Crystal record: Sr2MgPbS4 (P2/m)

This crystal was modelled from Sr2CaPbS4 (P2/m) by replacing Ca by Mg.

How was it computed?
The geometry is from r2SCAN (our DFT code, 500 eV cutoff) under symmetry constraints. Single-point runs followed with the hybrid HSE06 (our DFT code). Values from PBEsol (our DFT code) and the machine-learned potential PET-OMAD-S follow a separate relaxation.

Computing times, on virtual CPUs of a shared AMD EPYC server
Method | k-points | One run
r2SCAN (our DFT code) | 4×7×4 | 53 s on 1 CPU
PBEsol (our DFT code) | 4×7×4 | 34 s on 1 CPU
mBEEF (VASP) | 4×7×4 | not given
GLLB-SC (GPAW) | 4×7×4 | not given
HSE06 (our DFT code) | 2×4×2 | 37 s on 1 CPU
DD-r2SCANH (our DFT code) | 2×4×2 | 74 s on 1 CPU
PET-OMAD-S | n/a | under 1 s on 1 CPU
One run is the wall time to compute the 8-atom cell from scratch, at fixed geometry with those k-points, plus any analysis of its bands, orbitals and charges, which differs between methods. One run of DD-r2SCANH (our DFT code) leaves out the run for its permittivity.

Spin-orbit coupling is left out of the properties listed below, though the crystal holds Pb. The formation energy's elemental references include the S8 molecule.

Where are the atoms?
The crystal is monoclinic (P2/m). Its primitive cell in POSCAR format:
Sr2MgPbS4
1.0
7.1043 0 -0.0086
0 4.1383 0
-2.3877 0 6.806
S Mg Sr Pb
4 1 2 1
Direct
0.2705 0 0.7713
0.7295 0 0.2287
0.2618 0.5 0.2356
0.7382 0.5 0.7644
0.5 0.5 0
0 0 0
0 0.5 0.5
0.5 0 0.5

Sr has 6 S at 2.92 to 3.07 Å; Mg has 6 S at 2.77 to 2.81 Å; Pb has 6 S at 2.93 to 2.94 Å.

What does the calculation predict?
Property | r2SCAN | HSE06 | PBEsol | PET-OMAD-S
Band gap (eV) | 2.52 | 2.86 | 2.04 | n/a
Formation energy (eV/atom) | −1.752 | n/a | −1.543 | −1.540
Volume per atom (Å³) | 25.00 | n/a | 24.24 | 24.22
Mean static permittivity | 23.6 | n/a | 20.9 | n/a
Bulk modulus (GPa) | n/a | n/a | 59 | 57
Harmonic-mean electron mass (m_e) | 0.380 | n/a | 0.343 | n/a
Harmonic-mean hole mass (m_e) | 0.60 | n/a | 0.56 | n/a

In r2SCAN the gap is indirect; the valence edge is mainly S p and Pb s. GLLB-SC in the program GPAW disagrees on the band gap, giving 3.68 eV.

What is known of its stability?
At 0 K, r2SCAN finds no imaginary vibration at the zone centre.